Relaxed structures: InTe

One point defect at a time was put into InTe: Te vacancy; In-on-Te antisite. The perfect cell has 32 atoms. Its lattice was held, and the atoms relaxed.

A neutral Te vacancy in InTe (Fm-3m), 32-atom cell, relaxed in r2SCAN (VASP):
31
Lattice="6.2318 6.2318 6.2318 6.2318 -6.2318 6.2318 6.2318 6.2318 -6.2318" pbc="T T T"
In 9.317 6.295 -3.121
Te 9.282 0.039 0.035
In 12.412 0.018 0.014
Te 6.206 3.114 -0.045
In 9.33 3.113 0.025
Te 12.371 3.114 0.028
Te 9.282 6.188 0.036
In 12.412 6.209 0.014
Te 12.437 9.345 0.034
Te 6.206 -0.042 3.11
In 9.33 0.029 3.11
Te 12.371 0.031 3.11
In 6.222 3.114 3.11
Te 9.231 3.114 3.11
In 13.858 3.117 3.114
In 9.329 6.199 3.111
Te 12.371 6.197 3.11
In 15.548 6.177 3.11
In 12.444 9.347 3.11
Te 15.542 9.348 3.11
Te 9.282 0.039 6.185
In 12.412 0.018 6.206
In 9.329 3.114 6.196
Te 12.371 3.114 6.194
In 15.548 3.113 6.174
Te 9.282 6.188 6.185
In 12.412 6.209 6.206
In 9.317 -3.118 6.292
Te 12.437 0.038 9.342
In 12.444 3.114 9.344
Te 15.542 3.114 9.345

A neutral Te vacancy in InTe (Fm-3m), 32-atom cell, relaxed in PBEsol (GPAW):
31
Lattice="6.1405 6.1405 6.1405 6.1405 -6.1405 6.1405 6.1405 6.1405 -6.1405" pbc="T T T"
In 9.175 6.212 -3.075
Te 9.14 0.025 0.022
In 12.221 0.015 0.012
Te 6.101 3.068 -0.028
In 9.191 3.069 0.019
Te 9.14 6.112 0.022
In 12.221 6.122 0.012
Te 12.242 9.209 0.018
Te 12.204 3.068 0.056
Te 6.101 -0.025 3.065
In 9.191 0.022 3.065
Te 12.204 0.059 3.065
In 6.126 3.068 3.065
Te 9.11 3.069 3.065
In 13.751 3.07 3.067
In 9.191 6.115 3.065
Te 12.205 6.078 3.065
In 15.316 6.068 3.065
In 12.254 9.209 3.065
Te 15.308 9.21 3.065
Te 9.14 0.025 6.109
In 12.221 0.015 6.119
In 9.191 3.069 6.112
Te 12.205 3.068 6.075
In 15.316 3.069 6.065
Te 9.14 6.112 6.109
In 12.221 6.122 6.119
In 9.175 -3.072 6.209
Te 12.242 0.021 9.206
In 12.254 3.068 9.206
Te 15.308 3.069 9.206

A neutral In-on-Te antisite in InTe (Fm-3m), 32-atom cell, relaxed in r2SCAN (VASP):
{"group": "Im-3m", "cell": {"a": 12.464}, "sites": [["In", "2a", 0, 0, 0], ["In", "8c", 0.25, 0.25, 0.25], ["In", "12d", 0, 0.25, 0.5], ["In", "12e", 0, 0, 0.2444], ["Te", "6b", 0, 0, 0.5], ["Te", "24h", 0, 0.2529, 0.2529]]}
